Relaxed structures: Zr2AlN

One point defect at a time was put into Zr2AlN: N vacancy; Al vacancy; Zr vacancy. The perfect cell has 32 atoms. Its lattice was held, and the atoms relaxed.

A neutral N vacancy in Zr2AlN (P63/mmc), 32-atom cell, relaxed in PBE (VASP):
{"group": "P-3m1", "cell": {"a": 6.508, "c": 14.405}, "sites": [["Al", "2d", "1/3", "2/3", 0.2491], ["Al", "6i", 0.1689, 0.3377, 0.7501], ["N", "1a", 0, 0, 0], ["N", "3e", 0, 0.5, 0], ["N", "3f", 0, 0.5, 0.5], ["Zr", "2d", "1/3", "2/3", 0.5864], ["Zr", "2d", "1/3", "2/3", 0.9131], ["Zr", "6i", 0.1665, 0.333, 0.0887], ["Zr", "6i", 0.1716, 0.3433, 0.41]]}

A neutral Al vacancy in Zr2AlN (P63/mmc), 32-atom cell, relaxed in PBE (VASP):
{"group": "P-6m2", "cell": {"a": 6.508, "c": 14.405}, "sites": [["Al", "1d", "1/3", "2/3", 0.5], ["Al", "3j", 0.0098, 0.5049, 0], ["Al", "3k", 0.3293, 0.1646, 0.5], ["N", "2i", "2/3", "1/3", 0.2451], ["N", "6n", 0.1674, 0.3347, 0.2484], ["Zr", "2g", 0, 0, 0.3358], ["Zr", "2h", "1/3", "2/3", 0.1607], ["Zr", "6n", 0.3312, 0.1656, 0.1593], ["Zr", "6n", 0.5003, 0.0006, 0.3369]]}

A neutral Zr vacancy in Zr2AlN (P63/mmc), 32-atom cell, relaxed in PBE (VASP):
{"group": "P3m1", "cell": {"a": 6.508, "c": 14.405}, "sites": [["Al", "1a", 0, 0, 0.2527], ["Al", "1b", "1/3", "2/3", 0.7485], ["Al", "3d", 0.313, 0.1565, 0.7473], ["Al", "3d", 0.5066, 0.0132, 0.2512], ["N", "1c", "2/3", "1/3", 0], ["N", "1c", "2/3", "1/3", 0.5046], ["N", "3d", 0.1679, 0.3359, 0.9999], ["N", "3d", 0.1752, 0.3503, 0.4965], ["Zr", "1a", 0, 0, 0.9135], ["Zr", "1b", "1/3", "2/3", 0.091], ["Zr", "1b", "1/3", "2/3", 0.4056], ["Zr", "3d", 0.0052, 0.5026, 0.5865], ["Zr", "3d", 0.3277, 0.1638, 0.4179], ["Zr", "3d", 0.334, 0.167, 0.0882], ["Zr", "3d", 0.5001, 0.0001, 0.911]]}
